Relaxed structures: Sr2PtZn7

One point defect at a time was put into Sr2PtZn7: Pt-on-Zn antisite (site 1 of 5); Zn vacancy (site 5 of 5); Xe interstitial. The perfect cell has 30 atoms. Its lattice was held, and the atoms relaxed.

Sr2PtZn7 (P-4m2), relaxed in r2SCAN:
{"group": "P-4m2", "cell": {"a": 4.291, "c": 10.76}, "sites": [["Pt", "1a", 0, 0, 0], ["Sr", "2g", 0, 0.5, 0.7533], ["Zn", "1b", 0.5, 0.5, 0], ["Zn", "1c", 0.5, 0.5, 0.5], ["Zn", "1d", 0, 0, 0.5], ["Zn", "2g", 0, 0.5, 0.1292], ["Zn", "2g", 0, 0.5, 0.3693]]}

Sr2PtZn7 (P-4m2), relaxed in PBEsol:
{"group": "P-4m2", "cell": {"a": 4.23, "c": 10.781}, "sites": [["Pt", "1a", 0, 0, 0], ["Sr", "2g", 0, 0.5, 0.7532], ["Zn", "1b", 0.5, 0.5, 0], ["Zn", "1c", 0.5, 0.5, 0.5], ["Zn", "1d", 0, 0, 0.5], ["Zn", "2g", 0, 0.5, 0.1314], ["Zn", "2g", 0, 0.5, 0.3676]]}

A neutral Pt-on-Zn antisite (site 1 of 5) in Sr2PtZn7 (P-4m2), 30-atom cell, relaxed in r2SCAN:
{"group": "C222", "cell": {"a": 6.068, "b": 18.205, "c": 10.76}, "sites": [["Pt", "2a", 0, 0, 0], ["Pt", "2b", 0, 0.5, 0], ["Pt", "4g", 0, 0.3238, 0], ["Sr", "4k", 0.25, 0.25, 0.7406], ["Sr", "8l", 0.2478, 0.4186, 0.2341], ["Zn", "2c", 0, 0.5, 0.5], ["Zn", "2d", 0, 0, 0.5], ["Zn", "4g", 0, 0.1793, 0], ["Zn", "4h", 0, 0.156, 0.5], ["Zn", "4h", 0, 0.3444, 0.5], ["Zn", "4k", 0.25, 0.25, 0.148], ["Zn", "4k", 0.25, 0.25, 0.3875], ["Zn", "8l", 0.2486, 0.0799, 0.6399], ["Zn", "8l", 0.2488, 0.0885, 0.8817]]}

A neutral Pt-on-Zn antisite (site 1 of 5) in Sr2PtZn7 (P-4m2), 30-atom cell, relaxed in PBEsol:
{"group": "C222", "cell": {"a": 5.982, "b": 17.945, "c": 10.781}, "sites": [["Pt", "2a", 0, 0, 0], ["Pt", "2b", 0, 0.5, 0], ["Pt", "4g", 0, 0.3251, 0], ["Sr", "4k", 0.25, 0.25, 0.7416], ["Sr", "8l", 0.2475, 0.4185, 0.235], ["Zn", "2c", 0, 0.5, 0.5], ["Zn", "2d", 0, 0, 0.5], ["Zn", "4g", 0, 0.1779, 0], ["Zn", "4h", 0, 0.1572, 0.5], ["Zn", "4h", 0, 0.3433, 0.5], ["Zn", "4k", 0.25, 0.25, 0.1476], ["Zn", "4k", 0.25, 0.25, 0.384], ["Zn", "8l", 0.2482, 0.0802, 0.6404], ["Zn", "8l", 0.2483, 0.0881, 0.8779]]}

A neutral Zn vacancy (site 5 of 5) in Sr2PtZn7 (P-4m2), 30-atom cell, relaxed in r2SCAN:
29
Lattice="4.2909 4.2909 0 -8.5817 4.2909 0 0 0 10.7598" pbc="T T T"
Pt -0.005 0.151 -0.001
Pt 0.005 4.14 -0.001
Pt -4.291 4.291 0.032
Zn -6.443 4.322 1.348
Zn -2.138 4.259 1.348
Zn 2.145 4.291 1.369
Sr -4.294 6.439 2.536
Sr 0.003 6.433 2.536
Sr 0 2.145 2.79
Zn -6.393 4.236 3.941
Zn -2.189 4.345 3.941
Zn 2.145 4.291 4.049
Zn -2.404 2.222 5.359
Zn -4.291 4.291 5.436
Zn -0.072 4.551 5.368
Zn -6.178 6.36 5.359
Zn -4.219 8.322 5.368
Zn -2.145 6.436 5.462
Zn 0 2.145 6.241
Zn -4.353 2.233 6.988
Zn -4.228 6.349 6.988
Sr 2.145 4.291 8.053
Sr -2.06 4.249 8.186
Sr -6.521 4.333 8.186
Zn -4.12 2.09 9.561
Zn -4.462 6.492 9.561
Zn -1.64 2.118 10.653
Zn 1.64 2.173 10.653
Zn -2.145 6.436 10.73

A neutral Zn vacancy (site 5 of 5) in Sr2PtZn7 (P-4m2), 30-atom cell, relaxed in PBEsol:
29
Lattice="4.2297 4.2297 0 -8.4593 4.2297 0 0 0 10.7811" pbc="T T T"
Pt -4.23 4.23 0.027
Zn -2.1 4.204 1.37
Zn 2.115 4.23 1.413
Zn -6.36 4.255 1.37
Sr -4.238 6.349 2.537
Sr 0.008 6.34 2.537
Sr 0 2.115 2.788
Zn -6.3 4.172 3.922
Zn -2.159 4.288 3.922
Zn 2.115 4.23 4.052
Zn -2.362 2.202 5.373
Zn -4.23 4.23 5.436
Zn -0.08 4.482 5.378
Zn -6.097 6.258 5.373
Zn -4.15 8.207 5.378
Zn -2.115 6.344 5.464
Zn 0 2.115 6.308
Zn -4.296 2.206 7.011
Zn -4.164 6.253 7.011
Sr 2.115 4.23 8.064
Sr -2.022 4.181 8.21
Sr -6.437 4.278 8.21
Zn -4.078 2.06 9.548
Zn -4.381 6.399 9.548
Zn -1.676 2.093 10.682
Zn 1.676 2.137 10.682
Pt -0.018 0.155 10.77
Pt 0.018 4.075 10.77
Zn -2.115 6.344 10.753

A neutral Xe interstitial in Sr2PtZn7 (P-4m2), 30-atom cell, relaxed in r2SCAN:
31
Lattice="4.2909 4.2909 0 -8.5817 4.2909 0 0 0 10.7598" pbc="T T T"
Zn -6.215 4.128 0.652
Zn 1.924 4.454 0.652
Zn -2.145 4.291 1.586
Sr -0.734 1.827 2.662
Sr -4.291 2.145 2.692
Xe 2.145 2.145 2.715
Sr -3.557 6.754 2.662
Zn -2.145 4.291 3.927
Zn -6.275 4.136 4.743
Zn 1.984 4.446 4.743
Zn 0 0 5.44
Zn -2.185 2.435 5.528
Zn -0.253 4.214 5.498
Zn -4.038 4.368 5.498
Zn -2.106 6.146 5.528
Zn 2.145 2.145 5.8
Zn -4.291 2.145 6.808
Zn -0.079 2.083 6.848
Zn -4.212 6.498 6.848
Sr -6.359 4.248 8.108
Sr -2.145 4.291 8.091
Sr 2.069 4.333 8.108
Zn -0.053 2.08 9.322
Zn -4.238 6.502 9.322
Zn -4.291 2.145 9.356
Zn 2.145 2.145 10.421
Zn -2.181 2.424 10.646
Pt -0.336 4.222 10.636
Pt -3.955 4.36 10.636
Zn -2.11 6.158 10.646
Pt 0 0 10.755

A neutral Xe interstitial in Sr2PtZn7 (P-4m2), 30-atom cell, relaxed in PBEsol:
31
Lattice="4.2297 4.2297 0 -8.4593 4.2297 0 0 0 10.7811" pbc="T T T"
Pt 0 0 0.024
Zn -6.106 4.106 0.773
Zn 1.876 4.353 0.773
Zn -2.115 4.23 1.583
Sr -0.719 1.819 2.65
Sr -4.23 2.115 2.708
Sr -3.511 6.641 2.65
Xe 2.115 2.115 2.766
Zn -2.115 4.23 3.925
Zn -6.172 4.086 4.659
Zn 1.942 4.373 4.659
Zn 0 0 5.441
Zn -2.147 2.379 5.528
Zn -0.246 4.151 5.526
Zn -3.983 4.309 5.526
Zn -2.083 6.08 5.528
Zn 2.115 2.115 5.793
Zn -4.23 2.115 6.824
Zn -0.08 2.038 6.877
Zn -4.15 6.421 6.877
Sr -6.267 4.206 8.126
Sr -2.115 4.23 8.101
Sr 2.037 4.253 8.126
Zn -0.045 2.04 9.325
Zn -4.23 2.115 9.321
Zn -4.185 6.42 9.325
Zn 2.115 2.115 10.482
Pt -0.336 4.176 10.634
Pt -3.894 4.283 10.634
Zn -2.15 2.34 10.661
Zn -2.08 6.119 10.661
